Relaxed structures: ZrAg

Films of ZrAg with (110) faces were cut to different thicknesses. Each has the bulk's composition, and bare surfaces. The in-plane lattice was held at the bulk's, and all atoms relaxed.

The (110) surface of ZrAg (P4/nmm), 4.9 Å film, relaxed in r2SCAN (VASP):
8
Lattice="6.6118 0 0 0 4.9209 0 0 0 15.4361" pbc="T T F"
Ag 4.049 1.23 6.377
Ag 2.563 3.691 6.377
Zr 1.016 1.23 6.674
Zr 5.596 3.691 6.674
Zr 5.596 1.23 8.762
Zr 1.016 3.691 8.762
Ag 2.563 1.23 9.059
Ag 4.049 3.691 9.059

The (110) surface of ZrAg (P4/nmm), 4.9 Å film, relaxed in PBEsol (Quantum ESPRESSO):
8
Lattice="6.5251 0 0 0 4.8734 0 0 0 15.4361" pbc="T T F"
Ag 4.002 1.218 6.408
Ag 2.523 3.655 6.408
Zr 0.996 1.218 6.671
Zr 5.529 3.655 6.671
Zr 5.529 1.218 8.765
Zr 0.996 3.655 8.765
Ag 2.523 1.218 9.028
Ag 4.002 3.655 9.028

The (110) surface of ZrAg (P4/nmm), 7.3 Å film, relaxed in r2SCAN (VASP):
12
Lattice="6.6118 0 0 0 4.9209 0 0 0 17.8722" pbc="T T F"
Ag 4.094 1.23 6.436
Ag 2.518 3.691 6.436
Zr 0.997 1.23 6.617
Zr 5.615 3.691 6.617
Ag 2.609 1.23 8.936
Zr 5.638 1.23 8.936
Zr 0.973 3.691 8.936
Ag 4.003 3.691 8.936
Zr 0.997 1.23 11.255
Zr 5.615 3.691 11.255
Ag 4.094 1.23 11.436
Ag 2.518 3.691 11.436

The (110) surface of ZrAg (P4/nmm), 7.3 Å film, relaxed in PBEsol (Quantum ESPRESSO):
12
Lattice="6.5251 0 0 0 4.8734 0 0 0 17.8722" pbc="T T F"
Ag 4.044 1.218 6.472
Ag 2.481 3.655 6.472
Zr 0.974 1.218 6.625
Zr 5.551 3.655 6.625
Ag 2.559 1.218 8.936
Zr 5.563 1.218 8.936
Zr 0.962 3.655 8.936
Ag 3.966 3.655 8.936
Zr 0.974 1.218 11.247
Zr 5.551 3.655 11.247
Ag 4.044 1.218 11.4
Ag 2.481 3.655 11.4

The (110) surface of ZrAg (P4/nmm), 9.7 Å film, relaxed in r2SCAN (VASP):
16
Lattice="6.6118 0 0 0 4.9209 0 0 0 20.3083" pbc="T T F"
Ag 4.089 1.23 6.435
Ag 2.523 3.691 6.435
Zr 1.014 1.23 6.6
Zr 5.598 3.691 6.6
Ag 2.571 1.23 8.944
Zr 5.668 1.23 8.894
Zr 0.943 3.691 8.894
Ag 4.041 3.691 8.944
Zr 0.943 1.23 11.414
Ag 4.041 1.23 11.364
Ag 2.571 3.691 11.364
Zr 5.668 3.691 11.414
Zr 5.598 1.23 13.708
Zr 1.014 3.691 13.708
Ag 2.523 1.23 13.873
Ag 4.089 3.691 13.873

The (110) surface of ZrAg (P4/nmm), 9.7 Å film, relaxed in PBEsol (Quantum ESPRESSO):
16
Lattice="6.5251 0 0 0 4.8734 0 0 0 20.3083" pbc="T T F"
Ag 4.039 1.218 6.481
Ag 2.486 3.655 6.481
Zr 0.986 1.218 6.62
Zr 5.539 3.655 6.62
Zr 5.591 1.218 8.908
Zr 0.934 3.655 8.908
Ag 2.528 1.218 8.956
Ag 3.997 3.655 8.956
Zr 0.934 1.218 11.401
Ag 3.997 1.218 11.353
Ag 2.528 3.655 11.353
Zr 5.591 3.655 11.401
Zr 5.539 1.218 13.688
Zr 0.986 3.655 13.688
Ag 2.486 1.218 13.828
Ag 4.039 3.655 13.828
